Crystal record: Mn2Fe3Al (P4/mmm)

This crystal was modelled from V2Fe3Al (P4/mmm) by replacing V by Ti, then replacing Ti by Mn.

Method
PBEsol: plane-wave DFT (GPAW), gave the structure
PET-OMat-S: machine-learned potential, relaxed for itself
OFR2: meta-GGA DFT (VASP), at the PBEsol geometry

Computing times, on virtual CPUs of a shared Intel Xeon server
Method | k-points | One run
PBEsol (GPAW) | 14×14×5 | 3.4 min on 8 CPUs
OFR2 (VASP) | 14×14×5 | not given
PET-OMat-S | n/a | under 1 s on 1 CPU
PBEsol+DMFT (w2dynamics) | 20×20×6 | not given
One run is the wall time to compute the 6-atom cell from scratch, at fixed geometry with those k-points, plus any analysis of its bands, orbitals and charges, which differs between methods. DMFT's k-points and times are for primitive cells, which can have fewer atoms, and one run covers its bands and all the iterations of its loop.

The formation energy's elemental references include antiferromagnetic fcc Mn. OFR2 is an orbital-free form of r2SCAN, made for metals, which takes the density's Laplacian in place of the kinetic energy density. The density of states is a broadened average over interpolated bands, and can be 20% or more from the value at the Fermi level itself. The spins were started parallel, and another order may lie lower.

Structure
data_Mn2Fe3Al
_symmetry_space_group_name_H-M 'P4/mmm'
_symmetry_Int_Tables_number 123
_cell_length_a 2.795
_cell_length_b 2.795
_cell_length_c 8.453
_cell_angle_alpha 90
_cell_angle_beta 90
_cell_angle_gamma 90
loop_
_atom_site_label
_atom_site_fract_x
_atom_site_fract_y
_atom_site_fract_z
Al1 0 0 0.5
Mn1 0 0 0.1664
Fe1 0.5 0.5 0
Fe2 0.5 0.5 0.3232

Properties
Property | Method and value
Formation energy (eV/atom) | PBEsol gives −0.088, PET-OMat-S gives −0.099
Spin moment per atom (μB) | PBEsol gives 0.84, OFR2 gives 0.86
Volume per atom (Å³) | PBEsol gives 11.01, PET-OMat-S gives 11.28
Bulk modulus (GPa) | PET-OMat-S gives 206
Density of states at E_F (states/eV per atom) | PBEsol gives 1.09, OFR2 gives 0.70

It has no band gap in PBEsol, and the states at the Fermi level are mainly Fe d and Mn d. r2SCAN in the program VASP has no result, as it relaxes the crystal to another structure. Dynamical mean-field theory (PBEsol+DMFT in w2dynamics; U = 6.6 eV and J = 0.82 eV on Fe d; U = 6 eV and J = 0.76 eV on Mn d) describes the paramagnet at 600 K. Such results depend on U and J. The paramagnet is a bad metal, in which d electrons of Mn and Fe scatter too strongly to form quasiparticles, so it has no mass enhancement. It has unscreened d moments of up to 1.9 μB.

Stability
At 0 K, PET-OMat-S finds no imaginary vibration in a supercell of 24 atoms.